Relaxed structures: CdSnSbBi

Films of CdSnSbBi with (11-20) faces were cut to different thicknesses. Each has the bulk's composition, and bare surfaces. Indices refer to the conventional cell of the ordered crystal (R3m). The in-plane lattice was held at the bulk's, and all atoms relaxed.

CdSnSbBi (R3m), relaxed in PBEsol (VASP):
{"group": "R3m", "cell": {"a": 4.692, "c": 22.431}, "sites": [["Bi", "3a", 0, 0, 0.1204], ["Cd", "3a", 0, 0, 0.9862], ["Sb", "3a", 0, 0, 0.6343], ["Sn", "3a", 0, 0, 0.5091]]}

The (11-20) surface of CdSnSbBi (R3m), 4.7 Å film, relaxed in PBEsol (VASP):
8
Lattice="7.9527 -0.0001 0 -2.7679 7.6405 0 0 0 15.3458" pbc="T T F"
Sb -1.287 6.428 6.017
Bi 4.138 2.799 6.37
Sn 3.619 0.06 7.189
Cd -1.374 4.083 7.504
Cd 0.01 0.263 7.842
Sn 2.236 3.881 8.157
Bi 2.754 6.619 8.976
Sb 0.097 2.608 9.329

The (11-20) surface of CdSnSbBi (R3m), 7.0 Å film, relaxed in PBEsol (VASP):
12
Lattice="7.9527 -0.0001 0 -2.7679 7.6405 0 0 0 17.6917" pbc="T T F"
Sb -1.498 6.728 6.175
Bi 3.876 2.875 6.309
Cd 6.455 4.094 7.078
Sn 3.623 0.144 7.213
Sb -0.033 2.555 8.846
Sn 2.618 3.544 8.846
Bi 2.977 6.53 8.846
Cd -2.045 7.441 8.846
Sn 3.623 0.144 10.478
Cd 6.455 4.094 10.613
Bi 3.876 2.875 11.383
Sb -1.498 6.728 11.516

The (11-20) surface of CdSnSbBi (R3m), 9.4 Å film, relaxed in PBEsol (VASP):
16
Lattice="7.9527 -0.0001 0 -2.7679 7.6405 0 0 0 20.0375" pbc="T T F"
Sb -1.421 6.658 6.015
Bi 3.828 2.906 6.372
Sn 3.619 0.11 7.083
Cd 6.374 4.127 7.18
Cd -2.203 7.595 8.567
Sn 2.481 3.686 8.837
Bi 2.828 6.653 8.916
Sb -0.127 2.646 9.002
Sb -1.51 6.466 11.035
Bi 4.212 2.833 11.121
Sn 1.097 7.507 11.2
Cd -0.819 3.775 11.471
Cd 7.758 0.307 12.857
Sn 2.235 3.931 12.954
Bi 2.444 6.726 13.666
Sb -0.037 2.838 14.022
